Crystal record: Ca2DyO3 (P-3m1)

This crystal was modelled from Ca2GdO3 (P-3m1) by replacing Gd by Dy.

Method
Structure relaxed by PBEsol in our DFT code. Relaxed separately: the hybrid HSE06 (our DFT code).

Computing times, on virtual CPUs of a shared Intel Xeon server
Method | k-points | One run
PBEsol (our DFT code) | 13×13×5 | 2.6 min on 1 CPU
HSE06 (our DFT code) | 11×11×4 | 13 min on 16 CPUs
One run is the wall time to compute the 6-atom cell from scratch, at fixed geometry with those k-points, plus any analysis of its bands, orbitals and charges, which differs between methods.

PBEsol: Without U the 4f levels lie too near the Fermi level. HSE06: An open 4f shell can settle in one of several states, which need not be the lowest. HSE06 tends to make a metal's bands too wide and its moments too large, so a GGA is often nearer to measurement. The density of states is a broadened average over interpolated bands, and can be 20% or more from the value at the Fermi level itself. Bulk Ca2DyO3 was computed with parallel spins. At its relaxed geometry under PBEsol, the lower of two antiparallel starts ends within 15 meV per magnetic atom, so the true order is left open.

Properties
Property | Method and value
Formation energy (eV/atom) | PBEsol gives −3.022
Spin moment per atom (μB) | PBEsol gives 0.75, HSE06 gives 0.70
Volume per atom (Å³) | PBEsol gives 13.57, HSE06 gives 14.23
Density of states at E_F (states/eV per atom) | PBEsol gives 0.91, HSE06 gives 0.40

It has no band gap in PBEsol, and the states at the Fermi level are mainly Dy f. It has none in HSE06 either. All-electron PBEsol in the program FLEUR disagrees on the density of states at E_F, giving 2.38 states/eV per atom.

Stability
At 0 K, the machine-learned potential MACE-MPA-0 finds no imaginary vibration in a supercell of 24 atoms.

Structure
The crystal is trigonal (P-3m1). Its primitive cell in JSON:
{"lattice_angstrom": [[3.3575, 0.0, 0.0], [-1.6787, 2.9076, 0.0], [0.0, 0.0, 8.3374]], "species": ["O", "O", "O", "Ca", "Ca", "Dy"], "fractional": [[0.0, 0.0, 0.5], [0.3333, 0.6667, 0.8334], [0.6667, 0.3333, 0.1666], [0.3333, 0.6667, 0.3363], [0.6667, 0.3333, 0.6637], [0.0, 0.0, 0.0]]}